Relaxed structures: C34H54S2

In C34H54S2, every S atom was replaced by O, Se or Te. Each began in the structure of C34H54S2, and the atoms and the lattice relaxed within its symmetry.

C34H54S2 (P-1), relaxed in HSE06+D3 (VASP):
{"group": "P-1", "cell": {"a": 4.086, "b": 5.867, "c": 31.096, "alpha": 86.43, "beta": 88.17, "gamma": 82.23}, "sites": [["C", "2i", 0.0357, 0.7424, 0.1166], ["C", "2i", 0.0641, 0.6149, 0.3512], ["C", "2i", 0.1078, 0.1426, 0.6595], ["C", "2i", 0.1111, 0.0118, 0.8964], ["C", "2i", 0.1329, 0.7064, 0.1636], ["C", "2i", 0.1658, 0.7234, 0.4279], ["C", "2i", 0.1899, 0.5756, 0.3959], ["C", "2i", 0.2046, 0.1044, 0.7064], ["C", "2i", 0.2076, 0.9791, 0.9434], ["C", "2i", 0.2834, 0.4608, 0.176], ["C", "2i", 0.3265, 0.6283, 0.4665], ["C", "2i", 0.3494, 0.7333, 0.957], ["C", "2i", 0.3539, 0.7314, 0.5051], ["C", "2i", 0.369, 0.861, 0.718], ["C", "2i", 0.3795, 0.4232, 0.223], ["C", "2i", 0.4644, 0.8216, 0.7649], ["C", "2i", 0.4742, 0.3976, 0.4621], ["H", "2i", 0.0091, 0.9658, 0.0364], ["H", "2i", 0.015, 0.8566, 0.2728], ["H", "2i", 0.0406, 0.8978, 0.4245], ["H", "2i", 0.0539, 0.9833, 0.348], ["H", "2i", 0.0669, 0.1059, 0.1097], ["H", "2i", 0.0845, 0.2459, 0.8157], ["H", "2i", 0.1051, 0.5107, 0.6537], ["H", "2i", 0.1087, 0.3422, 0.1692], ["H", "2i", 0.1417, 0.3751, 0.8898], ["H", "2i", 0.1606, 0.4674, 0.2437], ["H", "2i", 0.1678, 0.6148, 0.954], ["H", "2i", 0.202, 0.7382, 0.7105], ["H", "2i", 0.2445, 0.8648, 0.7855], ["H", "2i", 0.245, 0.9077, 0.5091], ["H", "2i", 0.253, 0.6921, 0.096], ["H", "2i", 0.2702, 0.5758, 0.3282], ["H", "2i", 0.3085, 0.8249, 0.1701], ["H", "2i", 0.327, 0.1096, 0.6385], ["H", "2i", 0.328, 0.9602, 0.8758], ["H", "2i", 0.365, 0.0577, 0.2278], ["H", "2i", 0.3713, 0.2274, 0.7138], ["H", "2i", 0.3875, 0.0956, 0.9492], ["H", "2i", 0.4106, 0.1785, 0.3026], ["H", "2i", 0.426, 0.7181, 0.9905], ["H", "2i", 0.4343, 0.3267, 0.0628], ["H", "2i", 0.4487, 0.4563, 0.77], ["H", "2i", 0.4983, 0.5859, 0.8446], ["S", "2i", 0.4076, 0.3104, 0.4115]]}

C34H54S2 (P-1), relaxed in rVV10 (our DFT code):
{"group": "P-1", "cell": {"a": 3.988, "b": 5.826, "c": 31.338, "alpha": 86.71, "beta": 87.8, "gamma": 82.88}, "sites": [["C", "2i", 0.031, 0.7398, 0.1159], ["C", "2i", 0.0504, 0.6078, 0.3515], ["C", "2i", 0.1135, 0.0114, 0.8973], ["C", "2i", 0.1205, 0.1462, 0.6591], ["C", "2i", 0.1262, 0.7059, 0.163], ["C", "2i", 0.1547, 0.7207, 0.4283], ["C", "2i", 0.1787, 0.5705, 0.3961], ["C", "2i", 0.2085, 0.9805, 0.9444], ["C", "2i", 0.2204, 0.1094, 0.7059], ["C", "2i", 0.2756, 0.4576, 0.1758], ["C", "2i", 0.3202, 0.627, 0.4665], ["C", "2i", 0.348, 0.7315, 0.9581], ["C", "2i", 0.3498, 0.7339, 0.505], ["C", "2i", 0.3693, 0.4223, 0.2229], ["C", "2i", 0.3811, 0.8624, 0.7177], ["C", "2i", 0.472, 0.3934, 0.4624], ["C", "2i", 0.4761, 0.8255, 0.7647], ["H", "2i", 0.0047, 0.8481, 0.2731], ["H", "2i", 0.0158, 0.9629, 0.0355], ["H", "2i", 0.0273, 0.8969, 0.4249], ["H", "2i", 0.0513, 0.9802, 0.348], ["H", "2i", 0.0728, 0.1071, 0.1088], ["H", "2i", 0.0936, 0.3374, 0.1689], ["H", "2i", 0.0993, 0.2444, 0.8165], ["H", "2i", 0.1286, 0.5179, 0.6533], ["H", "2i", 0.1422, 0.4686, 0.2433], ["H", "2i", 0.1543, 0.3788, 0.8905], ["H", "2i", 0.1595, 0.6117, 0.9545], ["H", "2i", 0.2045, 0.7391, 0.7106], ["H", "2i", 0.2382, 0.9121, 0.509], ["H", "2i", 0.2493, 0.8714, 0.7853], ["H", "2i", 0.2561, 0.6876, 0.0955], ["H", "2i", 0.2625, 0.5665, 0.3284], ["H", "2i", 0.3093, 0.8258, 0.1696], ["H", "2i", 0.3378, 0.958, 0.8769], ["H", "2i", 0.3446, 0.0527, 0.2282], ["H", "2i", 0.3452, 0.1104, 0.6379], ["H", "2i", 0.3919, 0.1802, 0.3029], ["H", "2i", 0.3962, 0.0981, 0.9503], ["H", "2i", 0.3976, 0.2327, 0.7129], ["H", "2i", 0.4206, 0.7163, 0.9918], ["H", "2i", 0.4265, 0.3291, 0.0613], ["H", "2i", 0.4511, 0.456, 0.7702], ["H", "2i", 0.4978, 0.5911, 0.8446], ["S", "2i", 0.4024, 0.3004, 0.4116]]}

C34H54Se2 (P-1), relaxed in rVV10 (our DFT code):
{"group": "P-1", "cell": {"a": 3.999, "b": 6.036, "c": 30.818, "alpha": 86.22, "beta": 87.2, "gamma": 82.25}, "sites": [["C", "2i", 0.0191, 0.7432, 0.1148], ["C", "2i", 0.0628, 0.5957, 0.3462], ["C", "2i", 0.1145, 0.1656, 0.6633], ["C", "2i", 0.118, 0.6993, 0.1623], ["C", "2i", 0.128, 0.0135, 0.8968], ["C", "2i", 0.1674, 0.6956, 0.4243], ["C", "2i", 0.1871, 0.5531, 0.3915], ["C", "2i", 0.2106, 0.1191, 0.7109], ["C", "2i", 0.2271, 0.9737, 0.9444], ["C", "2i", 0.2708, 0.4566, 0.1733], ["C", "2i", 0.3279, 0.6102, 0.4639], ["C", "2i", 0.3491, 0.7277, 0.5014], ["C", "2i", 0.3643, 0.7299, 0.9571], ["C", "2i", 0.3691, 0.4111, 0.2209], ["C", "2i", 0.3762, 0.8782, 0.7209], ["C", "2i", 0.474, 0.831, 0.7685], ["C", "2i", 0.4817, 0.3831, 0.4634], ["H", "2i", 0.005, 0.0277, 0.9656], ["H", "2i", 0.0167, 0.8462, 0.2676], ["H", "2i", 0.0426, 0.8676, 0.4207], ["H", "2i", 0.0509, 0.9562, 0.345], ["H", "2i", 0.058, 0.0986, 0.1097], ["H", "2i", 0.089, 0.3433, 0.166], ["H", "2i", 0.1059, 0.2569, 0.816], ["H", "2i", 0.1111, 0.5259, 0.6596], ["H", "2i", 0.1442, 0.4522, 0.2425], ["H", "2i", 0.1656, 0.3688, 0.8922], ["H", "2i", 0.1723, 0.6182, 0.9537], ["H", "2i", 0.2018, 0.7611, 0.713], ["H", "2i", 0.2356, 0.902, 0.5025], ["H", "2i", 0.2427, 0.697, 0.0932], ["H", "2i", 0.2484, 0.8712, 0.79], ["H", "2i", 0.2778, 0.5613, 0.3226], ["H", "2i", 0.3006, 0.8126, 0.1695], ["H", "2i", 0.342, 0.1376, 0.6418], ["H", "2i", 0.3471, 0.0544, 0.2238], ["H", "2i", 0.3506, 0.9656, 0.8752], ["H", "2i", 0.3835, 0.2365, 0.7191], ["H", "2i", 0.3973, 0.1578, 0.3007], ["H", "2i", 0.4147, 0.3289, 0.0638], ["H", "2i", 0.4172, 0.0832, 0.9506], ["H", "2i", 0.4427, 0.7091, 0.9909], ["H", "2i", 0.451, 0.4744, 0.7717], ["H", "2i", 0.4954, 0.4135, 0.1517], ["Se", "2i", 0.4228, 0.2643, 0.4088]]}
